Relaxed structures: Zn4TeS3

In Zn4TeS3, one Te atom in 4 was replaced by Br, Sb or I. All runs used one cell of 32 atoms, in which the atoms and the lattice relaxed.

Br substituting for Te in Zn4TeS3 (P-43m), 1 in 4, relaxed in PBE (Quantum ESPRESSO):
{"group": "I-43m", "cell": {"a": 11.267}, "sites": [["Br", "2a", 0, 0, 0], ["S", "24g", 0.0011, 0.2484, 0.2484], ["Te", "6b", 0, 0, 0.5], ["Zn", "8c", 0.1388, 0.1388, 0.8612], ["Zn", "24g", 0.1327, 0.3659, 0.6341]]}

Sb substituting for Te in Zn4TeS3 (P-43m), 1 in 4, relaxed in PBE (Quantum ESPRESSO):
{"group": "I-43m", "cell": {"a": 11.259}, "sites": [["S", "24g", 0.0003, 0.2505, 0.2505], ["Sb", "2a", 0, 0, 0], ["Te", "6b", 0, 0, 0.5], ["Zn", "8c", 0.1307, 0.1307, 0.8693], ["Zn", "24g", 0.1325, 0.1325, 0.3669]]}

I substituting for Te in Zn4TeS3 (P-43m), 1 in 4, relaxed in PBE (Quantum ESPRESSO):
{"group": "I-43m", "cell": {"a": 11.302}, "sites": [["I", "2a", 0, 0, 0], ["S", "24g", 0.0008, 0.2498, 0.2498], ["Te", "6b", 0, 0, 0.5], ["Zn", "8c", 0.1433, 0.1433, 0.8567], ["Zn", "24g", 0.133, 0.3666, 0.6334]]}
